Relaxed structures: Sb2Te3

In a sheet of Sb2Te3, every Te atom was replaced by S or Se. Each began in the structure of Sb2Te3, and the atoms and the in-plane lattice relaxed within its symmetry.

A sheet of Sb2Te3, relaxed in LDA (GPAW):
5
Lattice="4.1892 0 0 -2.0946 3.6279 0 0 0 20.3512" pbc="T T F"
Te 0 2.419 6.53
Sb 2.095 1.209 8.221
Te 0 0 10.176
Sb 0 2.419 12.13
Te 2.095 1.209 13.821

A sheet of Sb2S3, unstable to distortion according to a learned potential, relaxed in LDA (GPAW):
5
Lattice="3.8253 0 0 -1.9126 3.3128 0 0 0 19.5122" pbc="T T F"
S 0 2.209 6.539
Sb 1.913 1.104 7.971
S 0 0 9.756
Sb 0 2.209 11.541
S 1.913 1.104 12.973

A sheet of Sb2Se3, relaxed in LDA (GPAW):
5
Lattice="3.9564 0 0 -1.9782 3.4263 0 0 0 19.85" pbc="T T F"
Se 0 2.284 6.525
Sb 1.978 1.142 8.07
Se 0 0 9.925
Sb 0 2.284 11.78
Se 1.978 1.142 13.325
